Relaxed structures: Hf6NO

In Hf6NO, one N atom in 4 was replaced by P or S. All runs used one cell of 32 atoms, in which the atoms and the lattice relaxed.

P substituting for N in Hf6NO (P-31c), 1 in 4, relaxed in r2SCAN:
{"group": "P-3", "cell": {"a": 5.589, "c": 20.989}, "sites": [["Hf", "6g", 0.0003, 0.654, 0.9278], ["Hf", "6g", 0.0072, 0.6769, 0.684], ["Hf", "6g", 0.0073, 0.3302, 0.5604], ["Hf", "6g", 0.0082, 0.6794, 0.1944], ["N", "1b", 0, 0, 0.5], ["N", "2c", 0, 0, 0.2556], ["O", "2d", "1/3", "2/3", 0.134], ["O", "2d", "1/3", "2/3", 0.6222], ["P", "1a", 0, 0, 0]]}

P substituting for N in Hf6NO (P-31c), 1 in 4, relaxed in PBEsol:
{"group": "P-3", "cell": {"a": 5.541, "c": 20.882}, "sites": [["Hf", "6g", 0.0002, 0.6521, 0.928], ["Hf", "6g", 0.0066, 0.676, 0.6841], ["Hf", "6g", 0.0067, 0.3305, 0.5603], ["Hf", "6g", 0.0075, 0.6785, 0.1946], ["N", "1b", 0, 0, 0.5], ["N", "2c", 0, 0, 0.2556], ["O", "2d", "1/3", "2/3", 0.1342], ["O", "2d", "1/3", "2/3", 0.6222], ["P", "1a", 0, 0, 0]]}

S substituting for N in Hf6NO (P-31c), 1 in 4, relaxed in r2SCAN:
{"group": "P-3", "cell": {"a": 5.587, "c": 20.897}, "sites": [["Hf", "6g", 0.0002, 0.3456, 0.0706], ["Hf", "6g", 0.0072, 0.6768, 0.6848], ["Hf", "6g", 0.0072, 0.6786, 0.1931], ["Hf", "6g", 0.0073, 0.3302, 0.5607], ["N", "1b", 0, 0, 0.5], ["N", "2c", 0, 0, 0.2543], ["O", "2d", "1/3", "2/3", 0.1323], ["O", "2d", "1/3", "2/3", 0.6227], ["S", "1a", 0, 0, 0]]}

S substituting for N in Hf6NO (P-31c), 1 in 4, relaxed in PBEsol:
{"group": "P-3", "cell": {"a": 5.538, "c": 20.791}, "sites": [["Hf", "6g", 0.0003, 0.3469, 0.0702], ["Hf", "6g", 0.0066, 0.6777, 0.1932], ["Hf", "6g", 0.0066, 0.6759, 0.6849], ["Hf", "6g", 0.0067, 0.3305, 0.5606], ["N", "1b", 0, 0, 0.5], ["N", "2c", 0, 0, 0.2543], ["O", "2d", "1/3", "2/3", 0.1325], ["O", "2d", "1/3", "2/3", 0.6227], ["S", "1a", 0, 0, 0]]}
